Cubic NiSnGe from first principles

NiSnGe was modelled from NiAlGe (F-43m) by replacing Al by Sn.

Our DFT code relaxed the cell in r2SCAN, with our DFT code's soft PAW datasets, plane waves to 500 eV, Gaussian smearing of 0.1 eV. A copy was also relaxed with PBEsol (our DFT code).

Computing times, on virtual CPUs of a shared AMD EPYC server
Method | k-points | One run
r2SCAN (our DFT code) | 11×11×11 | 25 s on 1 CPU
PBEsol (our DFT code) | 11×11×11 | 19 s on 1 CPU
LAK (VASP) | 11×11×11 | not given
HSE06 (our DFT code) | 9×9×9 | 29 s on 4 CPUs
HISS (our DFT code) | 9×9×9 | 29 s on 4 CPUs
PBEsol+DMFT (w2dynamics) | 18×18×18 | not given
One run is the wall time to compute the 3-atom cell from scratch, at fixed geometry with those k-points, plus any analysis of its bands, orbitals and charges, which differs between methods. DMFT's k-points and times are for primitive cells, which can have fewer atoms, and one run covers its bands and all the iterations of its loop.

The properties listed below are for a state with no moment on Ni. The plasma energy is the unscreened one, from the bands' slopes on the Fermi surface, which was sampled on a fine grid of its own, and not on the k-mesh. It is not the plasmon's energy, which is shifted by transitions between bands. Among metals that have been measured, Drude fits to optical data mostly come within 10% of such values for simple and noble metals. They are up to about 40% lower for transition metals and their compounds, and lower still for strongly correlated ones. The resistivity is only the part that phonons cause in a perfect, ordered crystal, by the Boltzmann equation with harmonic phonons and no thermal expansion. In tests, half of 74 compounds measured 1.1 to 2 times r2SCAN's value, or 1.2 to 2.1 times PBEsol's, in part from their defects. A quarter measured more, carbides often several times as much, and a few about a third less than was computed.

data_NiSnGe
_symmetry_space_group_name_H-M 'F-43m'
_symmetry_Int_Tables_number 216
_cell_length_a 5.967
_cell_length_b 5.967
_cell_length_c 5.967
_cell_angle_alpha 90
_cell_angle_beta 90
_cell_angle_gamma 90
loop_
_atom_site_label
_atom_site_fract_x
_atom_site_fract_y
_atom_site_fract_z
Sn1 0.25 0.25 0.25
Ni1 0 0 0
Ge1 0.25 0.25 0.75

Method | Formation energy (eV/atom) | Volume per atom (Å³) | Resistivity from phonons at 300 K (mean over directions), in μΩ cm | Drude plasma energy (mean over directions), in eV
r2SCAN | −0.087 | 17.70 | 11.6 | 6.18
PBEsol | −0.197 | 17.52 | 11.7 | 6.21

It has no band gap in r2SCAN. It has none in HSE06 or HISS either. Dynamical mean-field theory (PBEsol+DMFT in w2dynamics; U = 8.5 eV and J = 0.93 eV on Ni d) describes the paramagnet at 600 K. Such results depend on U and J. The paramagnet is a Fermi liquid. It has a mass enhancement of 1.1 and no large unscreened d moment.

At 0 K, r2SCAN finds no imaginary vibration in a supercell of 192 atoms.